Relaxed structures from a DFT study of I on Si's site in MoSi2 (P6222)

They can include metastable forms and reference structures, such as a clean host or a free molecule. Learned potentials proposed many of the starting structures, and made any amorphous part.

A periodic cell (IMo24Si47, charge +3), relaxed in r2SCAN:
72
Lattice="0 -7.9397 -6.5772 0 -7.9397 6.5772 -9.1679 0 -6.5772" pbc="T T T"
Si -8.021 -8.612 -10.932
Mo -8.038 -9.933 -8.763
Si -5.712 -8.59 -8.768
Si -8.048 -7.286 -8.759
Mo -5.734 -5.953 -8.769
Si -7.998 -4.617 -8.758
I -9.158 -14.586 -6.582
Si -6.773 -13.142 -6.566
Si -6.862 -10.596 -6.581
Si -4.6 -9.242 -6.586
Mo -6.875 -7.941 -6.58
Mo -2.311 -7.942 -6.576
Si -9.16 -6.648 -6.58
Si -4.59 -6.646 -6.582
Si -6.88 -5.266 -6.582
Mo -9.165 -3.967 -6.572
Mo -4.592 -3.959 -6.571
Si -6.86 -2.67 -6.577
Si -5.699 -15.232 -4.378
Mo -7.995 -13.884 -4.357
Si -5.723 -12.551 -4.362
Si -7.997 -11.262 -4.378
Si -3.417 -11.252 -4.387
Mo -5.728 -9.924 -4.391
Mo -1.158 -9.908 -4.384
Si -8.035 -8.63 -4.437
Si -3.484 -8.603 -4.383
Si -5.716 -7.288 -4.397
Mo -3.438 -5.959 -4.383
Mo -8.023 -5.946 -4.415
Si -5.75 -4.617 -4.387
Si -1.184 -4.607 -4.355
Si -8.004 -3.315 -4.389
Si -3.43 -3.313 -4.384
Mo -5.737 -1.983 -4.383
Si -1.236 -7.342 -4.224
Si -7.944 -7.342 -2.367
Si -3.481 -15.231 -2.204
Mo -1.175 -13.89 -2.236
Si -3.439 -12.555 -2.214
Si -5.756 -11.256 -2.191
Si -1.183 -11.262 -2.2
Mo -8.015 -9.911 -2.198
Mo -3.441 -9.929 -2.192
Si -5.678 -8.604 -2.195
Si -3.461 -7.288 -2.183
Mo -5.739 -5.958 -2.197
Mo -1.149 -5.945 -2.172
Si -7.983 -4.606 -2.224
Si -3.414 -4.618 -2.188
Si -5.749 -3.318 -2.192
Si -1.176 -3.316 -2.189
Mo -3.438 -1.985 -2.198
Si -1.132 -8.628 -2.144
Si -2.407 -13.152 -0.015
Mo 0 -11.916 0.006
Si -2.285 -10.597 0.001
Si -4.576 -9.242 0.009
Si -0.008 -9.229 -0.004
Mo -6.85 -7.948 0.004
Mo -2.289 -7.943 0.009
Si -4.563 -6.646 0.001
Si -2.301 -5.267 0.001
Mo -4.569 -3.959 0.003
Si -2.294 -2.672 0
Si -0.013 -1.455 -0.005
Mo -1.138 -9.928 2.182
Si -3.453 -8.589 2.194
Si -1.133 -7.284 2.179
Mo -3.442 -5.949 2.184
Si -1.169 -4.617 2.179
Si -1.142 -8.61 4.355

A periodic cell (IMo24Si47, charge +1), relaxed in r2SCAN:
72
Lattice="0 -7.9397 -6.5772 0 -7.9397 6.5772 -9.1679 0 -6.5772" pbc="T T T"
Si -8.046 -8.61 -10.957
Mo -8.02 -9.927 -8.771
Si -5.716 -8.597 -8.769
Si -8.054 -7.296 -8.767
Mo -5.727 -5.956 -8.766
Si -8.001 -4.63 -8.758
I -9.157 -14.578 -6.591
Si -6.775 -13.163 -6.567
Si -6.86 -10.604 -6.582
Si -4.598 -9.237 -6.584
Mo -6.877 -7.951 -6.58
Mo -2.354 -7.952 -6.573
Si -9.164 -6.666 -6.58
Si -4.591 -6.655 -6.581
Si -6.881 -5.275 -6.586
Mo -4.597 -3.968 -6.565
Si -6.858 -2.681 -6.585
Si -5.691 -15.239 -4.373
Si -5.733 -12.554 -4.363
Si -7.99 -11.279 -4.38
Si -3.416 -11.258 -4.39
Mo -1.148 -9.954 -4.381
Mo -5.722 -9.924 -4.388
Si -8.045 -8.638 -4.43
Si -3.474 -8.618 -4.387
Si -5.712 -7.303 -4.394
Mo -8.019 -5.961 -4.415
Mo -3.436 -5.96 -4.38
Si -5.753 -4.62 -4.386
Si -1.178 -4.628 -4.357
Si -8.003 -3.322 -4.388
Si -3.429 -3.322 -4.378
Mo -5.733 -1.989 -4.382
Mo -7.986 -13.864 -4.307
Si -1.226 -7.358 -4.237
Mo -1.18 -13.882 -2.258
Si -7.942 -7.362 -2.349
Si -3.481 -15.237 -2.204
Si -3.439 -12.561 -2.213
Si -5.761 -11.263 -2.194
Si -1.188 -11.271 -2.202
Mo -8.043 -9.944 -2.209
Mo -3.443 -9.938 -2.189
Si -5.681 -8.622 -2.19
Si -1.125 -8.639 -2.156
Si -3.463 -7.301 -2.185
Mo -5.724 -5.967 -2.205
Mo -1.167 -5.96 -2.161
Si -7.979 -4.616 -2.223
Si -3.413 -4.63 -2.189
Si -5.75 -3.327 -2.192
Si -1.177 -3.329 -2.192
Mo -3.439 -1.992 -2.196
Si -2.4 -13.164 -0.018
Mo -0.006 -11.903 -0.011
Si -2.287 -10.609 0
Si -4.578 -9.252 0.009
Si -0.009 -9.239 -0.011
Mo -6.809 -7.982 -0.004
Mo -2.281 -7.952 0.011
Si -4.56 -6.657 0.002
Si -2.304 -5.28 0.004
Mo -4.572 -3.975 0.001
Mo -0.003 -3.98 0.005
Si -2.298 -2.682 -0.001
Si -0.007 -1.46 0.006
Mo -1.145 -9.935 2.179
Si -3.451 -8.597 2.195
Si -1.125 -7.304 2.187
Mo -3.446 -5.958 2.188
Si -1.17 -4.628 2.178
Si -1.128 -8.619 4.38

A periodic cell (IMo24Si47, charge +1, atomic moments summing to 1.6 μB), relaxed in r2SCAN:
72
Lattice="0 -7.9397 -6.5772 0 -7.9397 6.5772 -9.1679 0 -6.5772" pbc="T T T"
Si -8.029 -8.594 -10.948
Mo -8.026 -9.925 -8.775
Si -5.71 -8.586 -8.774
Si -8.054 -7.292 -8.757
Mo -5.723 -5.95 -8.759
Si -7.993 -4.612 -8.753
Si -6.777 -13.153 -6.557
Mo -9.159 -11.888 -6.551
Mo -4.575 -11.899 -6.577
Si -6.859 -10.594 -6.582
Si -4.596 -9.236 -6.588
Mo -6.876 -7.942 -6.582
Mo -2.328 -7.947 -6.585
Si -9.162 -6.657 -6.578
Si -4.584 -6.646 -6.581
Si -6.879 -5.266 -6.583
Mo -4.591 -3.959 -6.561
Si -6.858 -2.67 -6.582
Si -5.717 -15.218 -4.38
Si -5.731 -12.548 -4.357
Si -7.99 -11.262 -4.372
Si -3.419 -11.252 -4.387
Mo -5.72 -9.917 -4.39
Mo -1.153 -9.929 -4.388
Si -8.038 -8.631 -4.434
Si -3.474 -8.603 -4.385
Si -5.71 -7.291 -4.394
Mo -8.016 -5.951 -4.42
Mo -3.432 -5.955 -4.381
Si -5.752 -4.613 -4.385
Si -8.002 -3.315 -4.388
Si -3.428 -3.315 -4.382
Mo -5.738 -1.979 -4.383
Mo -8.006 -13.863 -4.296
Si -1.176 -4.618 -4.349
Si -1.216 -7.337 -4.228
Si -7.954 -7.35 -2.361
Mo -1.175 -13.902 -2.277
Si -3.479 -15.226 -2.211
Si -3.436 -12.556 -2.214
Si -5.757 -11.252 -2.189
Si -1.179 -11.267 -2.195
Mo -8.027 -9.934 -2.204
Mo -3.445 -9.93 -2.19
Si -5.68 -8.613 -2.192
Si -1.13 -8.633 -2.151
Si -3.46 -7.29 -2.182
Mo -5.732 -5.954 -2.205
Mo -1.164 -5.946 -2.153
Si -7.988 -4.605 -2.213
Si -3.415 -4.618 -2.187
Si -5.753 -3.317 -2.193
Si -1.176 -3.319 -2.191
Mo -3.439 -1.986 -2.2
I -0.001 -14.567 -0.022
Si -2.395 -13.153 -0.02
Si -2.284 -10.598 0.002
Si -4.581 -9.24 0.007
Si -0.007 -9.234 -0.01
Mo -6.815 -7.959 -0.024
Mo -2.285 -7.953 0.008
Si -4.567 -6.65 0.001
Si -2.306 -5.268 0.004
Mo 0.001 -3.969 0.007
Si -2.296 -2.673 -0.001
Si -0.009 -1.447 -0.002
Mo -1.148 -9.926 2.182
Si -3.461 -8.584 2.191
Si -1.136 -7.297 2.179
Mo -3.455 -5.94 2.177
Si -1.176 -4.616 2.176
Si -1.129 -8.611 4.362

A periodic cell (IMo24Si47, charge -1), relaxed in r2SCAN:
72
Lattice="0 -7.9397 -6.5772 0 -7.9397 6.5772 -9.1679 0 -6.5772" pbc="T T T"
Si -8.038 -8.574 -10.983
Mo -8.017 -9.932 -8.813
Si -5.7 -8.587 -8.794
Si -8.059 -7.307 -8.769
Mo -5.701 -5.948 -8.754
Si -7.978 -4.615 -8.753
Si -6.785 -13.145 -6.55
Si -6.853 -10.585 -6.587
Si -9.163 -9.249 -6.598
Si -4.592 -9.233 -6.597
Mo -6.869 -7.957 -6.6
Mo -2.328 -7.936 -6.599
Si -9.155 -6.67 -6.589
Si -4.566 -6.651 -6.591
Si -6.866 -5.264 -6.595
Mo -9.164 -3.976 -6.581
Mo -4.578 -3.954 -6.561
Si -6.854 -2.671 -6.594
Mo -9.11 -11.841 -6.449
Mo -7.996 -5.966 -4.451
Si -5.724 -15.21 -4.397
Si -5.716 -12.549 -4.362
Si -7.951 -11.256 -4.356
Si -3.414 -11.247 -4.396
Mo -5.7 -9.905 -4.389
Mo -1.15 -9.947 -4.401
Si -8.029 -8.639 -4.44
Si -3.448 -8.608 -4.396
Si -5.706 -7.289 -4.403
Mo -3.425 -5.96 -4.387
Si -5.752 -4.615 -4.392
Si -7.996 -3.325 -4.398
Si -3.419 -3.318 -4.386
Mo -5.731 -1.978 -4.397
Mo -7.98 -13.843 -4.254
Si -1.177 -7.329 -4.257
Si -1.164 -4.631 -4.337
Mo -1.166 -13.964 -2.402
Si -7.975 -7.366 -2.379
Si -3.478 -15.234 -2.238
Si -3.416 -12.566 -2.23
Si -5.739 -11.252 -2.193
Si -1.151 -11.302 -2.186
Mo -8.025 -9.955 -2.214
Mo -3.431 -9.936 -2.192
Si -5.675 -8.61 -2.198
Si -1.123 -8.647 -2.173
Si -3.455 -7.291 -2.193
Mo -5.724 -5.95 -2.212
Si -8.027 -4.61 -2.198
Si -3.417 -4.621 -2.198
Si -5.762 -3.318 -2.201
Si -1.171 -3.325 -2.198
Mo -3.442 -1.992 -2.202
Mo -1.17 -5.956 -2.147
I -0.028 -14.496 -0.105
Mo -6.806 -7.971 -0.052
Si -2.383 -13.149 -0.03
Si -2.268 -10.604 0
Si -4.583 -9.243 -0.002
Mo -2.278 -7.963 -0.009
Si -4.575 -6.653 -0.015
Si -2.307 -5.27 -0.008
Mo -4.575 -3.952 -0.015
Si -2.293 -2.677 -0.011
Si -0.001 -1.428 -0.009
Si -1.127 -7.337 2.144
Mo -3.481 -5.934 2.147
Mo -1.164 -9.924 2.19
Si -3.456 -8.588 2.178
Si -1.187 -4.614 2.15
Si -1.104 -8.62 4.355

A periodic cell (IMo24Si47, charge -1, atomic moments summing to 1.7 μB), relaxed in r2SCAN:
72
Lattice="0 -7.9397 -6.5772 0 -7.9397 6.5772 -9.1679 0 -6.5772" pbc="T T T"
Si -8.034 -8.571 -10.968
Mo -8.022 -9.931 -8.796
Si -5.701 -8.586 -8.777
Si -8.061 -7.305 -8.75
Mo -5.707 -5.947 -8.743
Si -7.985 -4.608 -8.737
Mo -4.572 -11.886 -6.571
Si -6.855 -10.587 -6.574
Si -4.59 -9.238 -6.586
Mo -2.347 -7.962 -6.561
Mo -6.874 -7.949 -6.587
Si -9.162 -6.663 -6.579
Si -4.577 -6.647 -6.577
Si -6.872 -5.258 -6.583
Mo -4.595 -3.954 -6.556
Si -6.861 -2.666 -6.581
Si -6.798 -13.137 -6.543
Mo -9.105 -11.86 -6.464
Si -5.74 -15.208 -4.384
Si -5.725 -12.549 -4.351
Si -3.42 -11.245 -4.386
Mo -5.719 -9.903 -4.374
Mo -1.151 -9.936 -4.387
Si -8.04 -8.635 -4.438
Si -3.461 -8.6 -4.38
Si -5.714 -7.288 -4.394
Mo -7.997 -5.962 -4.438
Mo -3.43 -5.954 -4.374
Si -5.752 -4.614 -4.381
Si -7.998 -3.321 -4.388
Si -3.424 -3.32 -4.379
Mo -5.737 -1.976 -4.378
Si -7.967 -11.254 -4.344
Si -1.165 -4.635 -4.332
Mo -7.986 -13.843 -4.234
Si -1.179 -7.321 -4.246
Mo -1.179 -13.947 -2.377
Si -7.978 -7.354 -2.373
Si -3.481 -15.23 -2.211
Si -3.422 -12.566 -2.219
Si -1.158 -11.285 -2.185
Si -5.749 -11.248 -2.184
Mo -8.032 -9.933 -2.204
Mo -3.443 -9.926 -2.186
Si -5.678 -8.603 -2.193
Si -1.129 -8.636 -2.161
Si -3.462 -7.291 -2.181
Mo -5.737 -5.952 -2.202
Si -8.02 -4.609 -2.198
Si -3.426 -4.621 -2.185
Si -5.764 -3.316 -2.192
Si -1.181 -3.322 -2.19
Mo -3.444 -1.995 -2.204
Mo -1.175 -5.952 -2.136
I -0.021 -14.513 -0.097
Mo -6.82 -7.969 -0.054
Si -2.394 -13.149 -0.022
Si -2.279 -10.608 0.006
Si -0.001 -9.256 -0.017
Si -4.588 -9.245 0.007
Mo -2.285 -7.964 0.002
Si -4.58 -6.653 -0.003
Si -2.315 -5.26 0
Mo -0.006 -3.966 0.005
Si -2.299 -2.674 -0.002
Si -0.015 -1.429 0.002
Mo -1.161 -9.927 2.192
Si -3.467 -8.585 2.19
Si -1.134 -7.329 2.152
Mo -3.478 -5.939 2.155
Si -1.185 -4.611 2.161
Si -1.134 -8.613 4.362

A periodic cell (IMo24Si47, charge -3), relaxed in r2SCAN:
72
Lattice="0 -7.9397 -6.5772 0 -7.9397 6.5772 -9.1679 0 -6.5772" pbc="T T T"
Si -8.001 -8.565 -10.933
Mo -8.035 -5.978 -10.59
Mo -7.995 -9.911 -8.787
Si -5.703 -8.558 -8.784
Si -8.068 -7.348 -8.663
Mo -5.685 -5.928 -8.696
Si -7.984 -4.576 -8.671
Si -6.757 -13.158 -6.6
Mo -4.588 -11.889 -6.588
Si -6.878 -10.599 -6.584
Si -4.579 -9.225 -6.6
Mo -6.869 -7.952 -6.562
Mo -2.322 -7.96 -6.587
Si -4.546 -6.647 -6.577
Si -6.862 -5.257 -6.56
Si -6.85 -2.653 -6.596
I -9.044 -14.462 -6.43
Si -5.811 -15.186 -4.421
Si -5.787 -12.581 -4.357
Si -8.053 -11.321 -4.388
Si -3.44 -11.25 -4.401
Mo -5.728 -9.914 -4.401
Mo -1.149 -9.926 -4.385
Si -8.04 -8.631 -4.413
Si -3.458 -8.587 -4.409
Si -5.696 -7.287 -4.404
Mo -8.004 -5.948 -4.428
Mo -3.4 -5.934 -4.403
Si -5.744 -4.585 -4.391
Si -1.104 -4.622 -4.377
Si -7.995 -3.296 -4.387
Si -3.386 -3.312 -4.385
Mo -5.738 -1.96 -4.386
Si -1.173 -7.312 -4.191
Mo -1.199 -13.854 -2.323
Si -8.008 -7.327 -2.325
Mo -5.694 -5.938 -2.253
Si -3.458 -15.198 -2.21
Si -3.456 -12.553 -2.218
Si -5.759 -11.242 -2.203
Si -1.22 -11.238 -2.244
Mo -8.053 -9.953 -2.225
Mo -3.46 -9.91 -2.221
Si -5.677 -8.612 -2.245
Si -3.45 -7.273 -2.186
Si -7.989 -4.616 -2.247
Si -3.419 -4.618 -2.197
Si -5.747 -3.299 -2.2
Si -1.175 -3.317 -2.19
Mo -3.445 -1.979 -2.207
Si -1.132 -8.631 -2.144
Mo -1.21 -5.957 -2.086
Mo -0.057 -11.808 -0.175
Mo -6.778 -7.992 -0.176
Si -2.343 -13.123 -0.045
Mo -4.583 -11.872 0.027
Si -2.295 -10.568 -0.019
Si -0.014 -9.251 -0.003
Si -4.587 -9.242 -0.015
Mo -2.292 -7.962 0.029
Si -4.59 -6.665 -0.013
Si -0.009 -6.651 0.032
Si -2.332 -5.241 0.013
Mo -0.007 -3.947 0.028
Si -2.295 -2.649 -0.01
Si -0.007 -1.394 -0.006
Mo -1.149 -9.919 2.203
Si -3.499 -8.567 2.194
Si -1.132 -7.31 2.188
Mo -3.482 -5.931 2.151
Si -1.199 -4.604 2.172
Si -1.106 -8.568 4.403

A periodic cell (IMo24Si47, charge -3, atomic moments summing to 1.7 μB), relaxed in r2SCAN:
72
Lattice="0 -7.9397 -6.5772 0 -7.9397 6.5772 -9.1679 0 -6.5772" pbc="T T T"
Si -8.013 -8.583 -10.94
Mo -8.005 -5.992 -10.656
Mo -7.991 -9.911 -8.787
Si -5.697 -8.574 -8.776
Si -8.059 -7.342 -8.694
Mo -5.685 -5.933 -8.725
Si -7.989 -4.592 -8.7
Si -6.771 -13.145 -6.578
Mo -4.579 -11.883 -6.588
Si -6.881 -10.598 -6.586
Si -4.589 -9.23 -6.596
Mo -6.872 -7.954 -6.572
Si -9.167 -6.659 -6.56
Si -4.557 -6.65 -6.577
Si -6.859 -5.257 -6.574
Si -6.852 -2.659 -6.595
I -9.096 -14.466 -6.452
Mo -2.347 -7.962 -6.534
Si -5.735 -15.211 -4.388
Si -5.767 -12.565 -4.356
Si -8.047 -11.311 -4.397
Si -3.437 -11.245 -4.402
Mo -5.739 -9.915 -4.392
Mo -1.139 -9.924 -4.377
Si -8.037 -8.628 -4.411
Si -3.48 -8.592 -4.394
Si -5.708 -7.284 -4.397
Mo -7.986 -5.953 -4.439
Mo -3.417 -5.93 -4.393
Si -5.739 -4.597 -4.388
Si -1.114 -4.615 -4.386
Si -7.988 -3.307 -4.386
Si -3.394 -3.312 -4.386
Mo -5.725 -1.97 -4.385
Si -1.193 -7.332 -4.204
Mo -1.21 -13.823 -2.357
Si -8.012 -7.326 -2.317
Si -3.436 -15.19 -2.193
Si -3.447 -12.546 -2.225
Si -5.762 -11.237 -2.201
Si -1.234 -11.239 -2.247
Mo -8.05 -9.945 -2.214
Mo -3.469 -9.897 -2.219
Si -5.693 -8.601 -2.217
Si -3.457 -7.271 -2.187
Mo -5.713 -5.94 -2.221
Si -7.998 -4.619 -2.248
Si -3.416 -4.613 -2.193
Si -5.754 -3.302 -2.198
Si -1.172 -3.311 -2.19
Mo -3.441 -1.966 -2.203
Si -1.123 -8.631 -2.143
Mo -1.193 -5.956 -2.114
Mo -0.079 -11.81 -0.174
Si -2.363 -13.135 -0.062
Mo -6.783 -7.981 -0.085
Mo -4.594 -11.878 0.016
Si -2.299 -10.571 -0.024
Si -0.014 -9.253 0.001
Si -4.582 -9.239 -0.006
Mo -2.286 -7.954 0.025
Si -4.579 -6.657 -0.007
Si -2.318 -5.239 0.006
Mo -0.001 -3.952 0.021
Si -2.293 -2.651 -0.001
Si -0.01 -1.401 -0.005
Mo -3.474 -5.926 2.147
Mo -1.145 -9.92 2.197
Si -3.477 -8.567 2.198
Si -1.119 -7.304 2.182
Si -1.184 -4.593 2.159
Si -1.113 -8.563 4.409

A periodic cell (IMo24Si47, charge -2, atomic moments summing to 0.9 μB), relaxed in r2SCAN:
72
Lattice="0 -7.9397 -6.5772 0 -7.9397 6.5772 -9.1679 0 -6.5772" pbc="T T T"
Si -8.035 -8.575 -10.995
Mo -8.013 -9.936 -8.812
Si -5.696 -8.592 -8.795
Si -8.057 -7.314 -8.769
Mo -5.702 -5.952 -8.757
Si -7.985 -4.616 -8.752
Si -6.852 -10.591 -6.587
Si -9.165 -9.255 -6.605
Si -4.587 -9.238 -6.598
Mo -6.869 -7.96 -6.602
Si -9.157 -6.673 -6.595
Si -4.572 -6.656 -6.59
Si -6.867 -5.265 -6.599
Mo -4.59 -3.959 -6.568
Si -6.855 -2.673 -6.6
Si -6.797 -13.147 -6.549
Mo -2.358 -7.967 -6.549
Mo -9.1 -11.844 -6.438
Mo -7.986 -5.974 -4.462
Si -5.738 -15.213 -4.409
Si -5.721 -12.559 -4.364
Si -7.954 -11.258 -4.352
Si -3.417 -11.254 -4.399
Mo -1.136 -9.954 -4.396
Mo -5.71 -9.909 -4.389
Si -8.036 -8.643 -4.446
Si -3.455 -8.612 -4.39
Si -5.713 -7.292 -4.405
Mo -3.432 -5.957 -4.382
Si -5.75 -4.622 -4.394
Si -7.997 -3.328 -4.402
Si -3.424 -3.321 -4.39
Mo -5.731 -1.982 -4.392
Si -1.171 -7.328 -4.27
Si -1.167 -4.636 -4.335
Mo -7.986 -13.841 -4.241
Si -7.978 -7.369 -2.382
Si -3.469 -15.234 -2.22
Si -3.41 -12.575 -2.234
Si -5.743 -11.258 -2.197
Si -1.146 -11.312 -2.193
Mo -8.04 -9.956 -2.222
Mo -3.435 -9.939 -2.201
Si -5.676 -8.619 -2.205
Si -1.121 -8.647 -2.182
Si -3.461 -7.299 -2.195
Mo -5.73 -5.957 -2.214
Si -8.03 -4.618 -2.203
Si -3.424 -4.625 -2.199
Si -5.767 -3.323 -2.206
Si -1.178 -3.322 -2.201
Mo -3.443 -1.999 -2.212
Mo -1.175 -5.963 -2.148
I -0.031 -14.478 -0.128
Mo -6.798 -7.993 -0.08
Si -2.39 -13.157 -0.03
Si -2.272 -10.612 -0.009
Si -4.587 -9.252 -0.007
Mo -2.28 -7.971 -0.018
Si -4.58 -6.66 -0.019
Si -2.311 -5.268 -0.014
Mo -4.572 -3.951 -0.011
Mo -0.002 -3.972 -0.012
Si -2.299 -2.677 -0.011
Si -0.008 -1.424 -0.012
Si -1.126 -7.347 2.129
Mo -3.483 -5.942 2.139
Si -1.18 -4.616 2.137
Mo -1.171 -9.925 2.182
Si -3.461 -8.589 2.176
Mo -1.171 -6.02 4.135
Si -1.128 -8.615 4.359

A periodic cell (IMo24Si47, charge -2, atomic moments summing to 2.5 μB), relaxed in r2SCAN:
72
Lattice="0 -7.9397 -6.5772 0 -7.9397 6.5772 -9.1679 0 -6.5772" pbc="T T T"
Si -8.025 -8.577 -10.985
Mo -8.016 -9.936 -8.818
Si -5.688 -8.596 -8.791
Si -8.053 -7.314 -8.767
Mo -5.701 -5.953 -8.757
Si -7.978 -4.616 -8.753
Si -6.81 -13.135 -6.564
Si -6.856 -10.592 -6.589
Si -9.162 -9.269 -6.602
Si -4.593 -9.25 -6.593
Mo -6.875 -7.96 -6.606
Si -9.156 -6.674 -6.596
Si -4.571 -6.665 -6.589
Si -6.864 -5.263 -6.603
Mo -9.166 -3.969 -6.589
Si -6.859 -2.669 -6.596
Mo -9.098 -11.837 -6.469
Mo -2.362 -7.977 -6.539
Mo -7.988 -5.971 -4.468
Si -5.732 -15.216 -4.397
Si -5.723 -12.558 -4.371
Si -7.964 -11.259 -4.355
Si -3.418 -11.254 -4.398
Mo -5.72 -9.918 -4.375
Mo -1.141 -9.944 -4.392
Si -8.036 -8.644 -4.449
Si -3.467 -8.608 -4.381
Si -5.716 -7.295 -4.408
Mo -3.438 -5.957 -4.374
Si -5.747 -4.621 -4.394
Si -1.165 -4.639 -4.352
Si -7.989 -3.334 -4.403
Si -3.42 -3.326 -4.393
Mo -5.729 -1.99 -4.4
Si -1.176 -7.326 -4.259
Mo -7.985 -13.855 -4.249
Mo -1.166 -13.944 -2.434
Si -7.977 -7.351 -2.394
Si -3.452 -15.226 -2.21
Si -3.41 -12.578 -2.235
Si -5.743 -11.261 -2.197
Si -1.148 -11.295 -2.2
Mo -8.031 -9.939 -2.216
Mo -3.435 -9.933 -2.197
Si -5.675 -8.608 -2.204
Si -1.121 -8.642 -2.174
Si -3.463 -7.293 -2.193
Mo -5.731 -5.961 -2.211
Si -8.027 -4.619 -2.212
Si -3.421 -4.62 -2.197
Si -5.765 -3.322 -2.206
Si -1.178 -3.327 -2.204
Mo -3.443 -2.002 -2.21
Mo -1.169 -5.958 -2.148
I -0.035 -14.533 -0.124
Mo -6.817 -7.976 -0.062
Si -2.392 -13.161 -0.041
Mo -4.589 -11.903 0.001
Si -2.271 -10.619 -0.008
Si -4.58 -9.25 -0.004
Mo -2.282 -7.974 -0.015
Si -4.583 -6.66 -0.018
Si -2.311 -5.265 -0.015
Mo -4.57 -3.949 -0.012
Si -2.295 -2.677 -0.011
Si -0.012 -1.426 -0.01
Si -1.125 -7.345 2.128
Mo -3.475 -5.94 2.135
Si -1.179 -4.608 2.136
Mo -1.166 -9.928 2.191
Si -3.464 -8.587 2.183
Si -1.139 -8.614 4.351

A periodic cell (IMo24Si47, atomic moments summing to 0.8 μB), relaxed in r2SCAN:
72
Lattice="0 -7.9397 -6.5772 0 -7.9397 6.5772 -9.1679 0 -6.5772" pbc="T T T"
Si -8.036 -8.596 -10.97
Mo -8.019 -9.926 -8.786
Si -5.712 -8.591 -8.784
Si -8.06 -7.303 -8.763
Mo -5.719 -5.957 -8.763
Si -7.996 -4.617 -8.754
Si -6.779 -13.175 -6.561
Mo -9.166 -11.887 -6.577
Si -6.861 -10.606 -6.589
Si -4.597 -9.241 -6.596
Mo -6.878 -7.954 -6.59
Mo -2.35 -7.964 -6.596
Si -9.166 -6.669 -6.583
Si -4.585 -6.658 -6.587
Si -6.881 -5.276 -6.59
Mo -4.595 -3.968 -6.567
Si -6.856 -2.682 -6.595
Si -5.726 -15.222 -4.398
Si -5.74 -12.558 -4.363
Si -7.99 -11.276 -4.378
Si -3.419 -11.261 -4.397
Mo -1.151 -9.954 -4.394
Mo -5.721 -9.923 -4.394
Si -8.046 -8.638 -4.437
Si -3.471 -8.616 -4.397
Si -5.71 -7.304 -4.4
Mo -8.017 -5.965 -4.424
Mo -3.431 -5.96 -4.389
Si -5.754 -4.619 -4.392
Si -1.175 -4.633 -4.355
Si -8.003 -3.321 -4.394
Si -3.427 -3.325 -4.387
Mo -5.736 -1.987 -4.387
Mo -8.008 -13.845 -4.259
Si -1.211 -7.345 -4.238
Si -7.949 -7.365 -2.354
Mo -1.176 -13.9 -2.283
Si -3.483 -15.236 -2.217
Si -3.439 -12.565 -2.22
Si -5.762 -11.262 -2.198
Si -1.179 -11.272 -2.208
Mo -8.047 -9.954 -2.221
Mo -3.443 -9.941 -2.2
Si -5.676 -8.629 -2.204
Si -1.127 -8.642 -2.165
Si -3.461 -7.301 -2.19
Mo -5.721 -5.961 -2.218
Mo -1.178 -5.962 -2.151
Si -7.98 -4.615 -2.22
Si -3.418 -4.63 -2.195
Si -5.753 -3.326 -2.2
Si -1.177 -3.331 -2.199
Mo -3.442 -1.995 -2.209
Mo -6.786 -7.994 -0.061
I -0.005 -14.576 -0.029
Si -2.393 -13.164 -0.026
Si -2.287 -10.611 -0.008
Si -4.581 -9.251 -0.003
Si -0.007 -9.244 -0.021
Mo -2.281 -7.964 0.001
Si -4.567 -6.664 -0.006
Si -2.311 -5.281 -0.002
Mo -4.578 -3.974 -0.008
Mo -0.003 -3.98 0.001
Si -2.301 -2.685 -0.01
Si -0.004 -1.456 -0.005
Mo -1.15 -9.936 2.171
Si -3.463 -8.592 2.183
Si -1.131 -7.311 2.176
Mo -3.454 -5.951 2.175
Si -1.176 -4.626 2.168
Si -1.127 -8.623 4.368

A periodic cell (IMo24Si47, atomic moments summing to 2.5 μB), relaxed in r2SCAN:
72
Lattice="0 -7.9397 -6.5772 0 -7.9397 6.5772 -9.1679 0 -6.5772" pbc="T T T"
Si -8.022 -8.6 -10.956
Mo -8.024 -9.938 -8.772
Si -5.708 -8.595 -8.772
Si -8.056 -7.305 -8.753
Mo -5.724 -5.959 -8.758
Si -7.997 -4.62 -8.749
I -9.165 -14.556 -6.614
Si -6.78 -13.158 -6.558
Mo -4.567 -11.902 -6.568
Si -6.856 -10.609 -6.578
Si -4.593 -9.248 -6.588
Mo -6.876 -7.951 -6.579
Mo -2.348 -7.973 -6.562
Si -9.163 -6.666 -6.576
Si -4.585 -6.655 -6.581
Si -6.878 -5.271 -6.582
Mo -4.601 -3.967 -6.565
Si -6.856 -2.68 -6.585
Mo -9.132 -11.899 -6.536
Si -5.727 -15.226 -4.389
Si -5.733 -12.559 -4.358
Si -7.99 -11.268 -4.368
Si -3.418 -11.259 -4.386
Mo -5.728 -9.922 -4.384
Mo -1.144 -9.937 -4.384
Si -8.04 -8.64 -4.433
Si -3.473 -8.611 -4.384
Si -5.711 -7.3 -4.393
Mo -8.005 -5.964 -4.422
Mo -3.43 -5.963 -4.376
Si -5.751 -4.624 -4.385
Si -7.999 -3.326 -4.387
Si -3.426 -3.327 -4.383
Mo -5.737 -1.99 -4.374
Mo -8.003 -13.868 -4.28
Si -1.175 -4.627 -4.345
Si -1.207 -7.342 -4.234
Si -7.962 -7.362 -2.361
Mo -1.183 -13.919 -2.307
Si -3.479 -15.237 -2.205
Si -3.432 -12.567 -2.217
Si -5.757 -11.259 -2.191
Si -1.177 -11.28 -2.193
Mo -8.035 -9.943 -2.208
Mo -3.441 -9.935 -2.195
Si -5.676 -8.62 -2.196
Si -1.127 -8.643 -2.154
Si -3.459 -7.301 -2.181
Mo -5.73 -5.964 -2.207
Si -7.991 -4.619 -2.213
Si -3.42 -4.63 -2.186
Si -5.753 -3.326 -2.193
Si -1.178 -3.324 -2.19
Mo -3.442 -2 -2.204
Mo -1.167 -5.958 -2.149
Si -2.398 -13.164 -0.021
Si -2.285 -10.613 0.001
Si -4.583 -9.255 0.004
Si -0.004 -9.247 -0.009
Mo -6.805 -7.983 -0.049
Mo -2.283 -7.964 0.007
Si -4.567 -6.661 -0.001
Si -2.308 -5.269 0.004
Mo -0.005 -3.977 0.008
Si -2.297 -2.683 0
Si -0.013 -1.451 -0.004
Mo -1.155 -9.932 2.183
Si -3.465 -8.593 2.192
Si -1.136 -7.313 2.174
Mo -3.462 -5.95 2.171
Si -1.175 -4.626 2.177
Si -1.137 -8.617 4.37
